Relaxed structures: AlN

In AlN, every N atom was replaced by P, As or Sb. Each began in the structure of AlN, and the atoms and the lattice relaxed within its symmetry.

AlN (P63mc), relaxed in rev-vdW-DF2 (VASP):
{"group": "P6_3mc", "cell": {"a": 3.12, "c": 5.005}, "sites": [["Al", "2b", "1/3", "2/3", 0.9968], ["N", "2b", "1/3", "2/3", 0.3782]]}

AlSb (P63mc), relaxed in rev-vdW-DF2 (VASP):
{"group": "P6_3mc", "cell": {"a": 4.372, "c": 7.213}, "sites": [["Al", "2b", "1/3", "2/3", 0.0007], ["Sb", "2b", "1/3", "2/3", 0.3743]]}
